Relaxed structures: W

In pure W, every W atom was replaced by Zr, Hf or Ta. Each began in the structure of W, and the atoms and the lattice relaxed within its symmetry.

Zr (Im-3m), unstable to distortion according to a learned potential, relaxed in LDA (SIESTA):
{"group": "Im-3m", "cell": {"a": 3.49}, "sites": [["Zr", "2a", 0, 0, 0]]}

Hf (Im-3m), unstable to distortion according to a learned potential, relaxed in PBEsol (Quantum ESPRESSO):
{"group": "Im-3m", "cell": {"a": 3.496}, "sites": [["Hf", "2a", 0, 0, 0]]}

Hf (Im-3m), unstable to distortion according to a learned potential, relaxed in LDA (SIESTA):
{"group": "Im-3m", "cell": {"a": 3.438}, "sites": [["Hf", "2a", 0, 0, 0]]}
